Relaxed structures: ScVAs2Br2

A uniaxial stress strained ScVAs2Br2 along [010]. Positive strain is tensile. Indices refer to the conventional cell of the ordered crystal (Pm). The atoms and the rest of the lattice relaxed, so that the only stress is the imposed one.

ScVAs2Br2 (Pm), +0.5% uniaxial strain along [010], relaxed in PBE+D3(BJ) (VASP):
{"group": "Pm", "cell": {"a": 6.093, "b": 3.568, "c": 6.305, "beta": 90.64}, "sites": [["As", "1a", 0.757, 0, 0.3489], ["As", "1b", 0.7407, 0.5, 0.8142], ["Br", "1a", 0.2583, 0, 0.6504], ["Br", "1b", 0.2809, 0.5, 0.1741], ["Sc", "1a", 0.0076, 0, 0.998], ["V", "1b", 0.9556, 0.5, 0.5144]]}

ScVAs2Br2 (Pm), +1% uniaxial strain along [010], relaxed in PBE+D3(BJ) (VASP):
{"group": "Pm", "cell": {"a": 6.085, "b": 3.586, "c": 6.299, "beta": 90.69}, "sites": [["As", "1a", 0.7573, 0, 0.3493], ["As", "1b", 0.7411, 0.5, 0.8143], ["Br", "1a", 0.2584, 0, 0.6505], ["Br", "1b", 0.2802, 0.5, 0.1745], ["Sc", "1a", 0.0074, 0, 0.9977], ["V", "1b", 0.9555, 0.5, 0.5138]]}

ScVAs2Br2 (Pm), +1.5% uniaxial strain along [010], relaxed in PBE+D3(BJ) (VASP):
{"group": "Pm", "cell": {"a": 6.078, "b": 3.604, "c": 6.292, "beta": 90.75}, "sites": [["As", "1a", 0.7576, 0, 0.3499], ["As", "1b", 0.7415, 0.5, 0.8143], ["Br", "1a", 0.2586, 0, 0.6506], ["Br", "1b", 0.2796, 0.5, 0.1748], ["Sc", "1a", 0.0073, 0, 0.9973], ["V", "1b", 0.9554, 0.5, 0.5131]]}

ScVAs2Br2 (Pm), +1.5% uniaxial strain along [010], other dimensions held, relaxed in PBE+D3(BJ) (VASP):
{"group": "Pm", "cell": {"a": 6.101, "b": 3.604, "c": 6.314, "beta": 90.61}, "sites": [["As", "1a", 0.7589, 0, 0.3503], ["As", "1b", 0.7424, 0.5, 0.8146], ["Br", "1a", 0.2574, 0, 0.6501], ["Br", "1b", 0.2788, 0.5, 0.1739], ["Sc", "1a", 0.0073, 0, 0.9974], ["V", "1b", 0.9552, 0.5, 0.5137]]}
